Relaxed structures: Zr4V5

In Zr4V5, the spins of the V atoms were started parallel, alternating in sign from one plane of V to the next, or absent. The atoms, the lattice and the sizes of the moments relaxed in each state.

Zr4V5 (I4/mmm), spins ferromagnetic, relaxed in PBEsol:
{"group": "I4/mmm", "cell": {"a": 9.866, "c": 3.121}, "sites": [["V", "2a", 0, 0, 0], ["V", "8i", 0, 0.359, 0], ["Zr", "8h", 0.1628, 0.1628, 0.5]]}

Zr4V5 (I4/mmm), spins alternating (001) planes, relaxed in PBEsol:
{"group": "I4/mmm", "cell": {"a": 9.867, "c": 3.123}, "sites": [["V", "2a", 0, 0, 0], ["V", "8i", 0, 0.359, 0], ["Zr", "8h", 0.1628, 0.1628, 0.5]]}

Zr4V5 (I4/mmm), no spin, relaxed in PBEsol:
{"group": "I4/mmm", "cell": {"a": 9.865, "c": 3.12}, "sites": [["V", "2a", 0, 0, 0], ["V", "8i", 0, 0.3589, 0], ["Zr", "8h", 0.1628, 0.1628, 0.5]]}
